Relaxed structures: NbMoIr6

A uniaxial stress strained NbMoIr6 along [1-100]. Positive strain is tensile. The atoms and the rest of the lattice relaxed, so that the only stress is the imposed one.

NbMoIr6 (P-6m2), +0.8% uniaxial strain along [1-100], relaxed in r2SCAN (VASP):
{"group": "Amm2", "cell": {"a": 4.416, "b": 5.523, "c": 9.661}, "sites": [["Ir", "2a", 0, 0, 0.501], ["Ir", "2b", 0.5, 0, 0.17], ["Ir", "4d", 0, 0.2491, 0.7497], ["Ir", "4e", 0.5, 0.2451, 0.4148], ["Mo", "2b", 0.5, 0, 0.6666], ["Nb", "2a", 0, 0, 0.0001]]}

NbMoIr6 (P-6m2), +0.8% uniaxial strain along [1-100], relaxed in PBEsol (VASP):
{"group": "Amm2", "cell": {"a": 4.393, "b": 5.492, "c": 9.608}, "sites": [["Ir", "2a", 0, 0, 0.5009], ["Ir", "2b", 0.5, 0, 0.1698], ["Ir", "4d", 0, 0.2492, 0.7498], ["Ir", "4e", 0.5, 0.2454, 0.4149], ["Mo", "2b", 0.5, 0, 0.6666], ["Nb", "2a", 0, 0, 0.0001]]}

NbMoIr6 (P-6m2), +1.6% uniaxial strain along [1-100], relaxed in r2SCAN (VASP):
{"group": "Amm2", "cell": {"a": 4.408, "b": 5.513, "c": 9.738}, "sites": [["Ir", "2a", 0, 0, 0.5014], ["Ir", "2b", 0.5, 0, 0.17], ["Ir", "4d", 0, 0.2491, 0.7498], ["Ir", "4e", 0.5, 0.2452, 0.4145], ["Mo", "2b", 0.5, 0, 0.6665], ["Nb", "2a", 0, 0, 0.0002]]}

NbMoIr6 (P-6m2), +1.6% uniaxial strain along [1-100], relaxed in PBEsol (VASP):
{"group": "Amm2", "cell": {"a": 4.385, "b": 5.483, "c": 9.684}, "sites": [["Ir", "2a", 0, 0, 0.5012], ["Ir", "2b", 0.5, 0, 0.1698], ["Ir", "4d", 0, 0.2493, 0.7499], ["Ir", "4e", 0.5, 0.2454, 0.4146], ["Mo", "2b", 0.5, 0, 0.6665], ["Nb", "2a", 0, 0, 0.0002]]}

NbMoIr6 (P-6m2), +2.4% uniaxial strain along [1-100], relaxed in r2SCAN (VASP):
{"group": "Amm2", "cell": {"a": 4.399, "b": 5.504, "c": 9.814}, "sites": [["Ir", "2a", 0, 0, 0.5018], ["Ir", "2b", 0.5, 0, 0.17], ["Ir", "4d", 0, 0.2492, 0.7498], ["Ir", "4e", 0.5, 0.2452, 0.4143], ["Mo", "2b", 0.5, 0, 0.6665], ["Nb", "2a", 0, 0, 0.0003]]}

NbMoIr6 (P-6m2), +2.4% uniaxial strain along [1-100], relaxed in PBEsol (VASP):
{"group": "Amm2", "cell": {"a": 4.377, "b": 5.474, "c": 9.761}, "sites": [["Ir", "2a", 0, 0, 0.5016], ["Ir", "2b", 0.5, 0, 0.1698], ["Ir", "4d", 0, 0.2493, 0.7499], ["Ir", "4e", 0.5, 0.2454, 0.4144], ["Mo", "2b", 0.5, 0, 0.6664], ["Nb", "2a", 0, 0, 0.0003]]}

NbMoIr6 (P-6m2), +2.4% uniaxial strain along [1-100], other dimensions held, relaxed in r2SCAN (VASP):
{"group": "Amm2", "cell": {"a": 4.424, "b": 5.533, "c": 9.814}, "sites": [["Ir", "2a", 0, 0, 0.5016], ["Ir", "2b", 0.5, 0, 0.1702], ["Ir", "4d", 0, 0.2491, 0.7497], ["Ir", "4e", 0.5, 0.245, 0.4143], ["Mo", "2b", 0.5, 0, 0.6666], ["Nb", "2a", 0, 0, 0.0002]]}

NbMoIr6 (P-6m2), +2.4% uniaxial strain along [1-100], other dimensions held, relaxed in PBEsol (VASP):
{"group": "Amm2", "cell": {"a": 4.401, "b": 5.503, "c": 9.761}, "sites": [["Ir", "2a", 0, 0, 0.5014], ["Ir", "2b", 0.5, 0, 0.17], ["Ir", "4d", 0, 0.2493, 0.7498], ["Ir", "4e", 0.5, 0.2452, 0.4144], ["Mo", "2b", 0.5, 0, 0.6665], ["Nb", "2a", 0, 0, 0.0003]]}
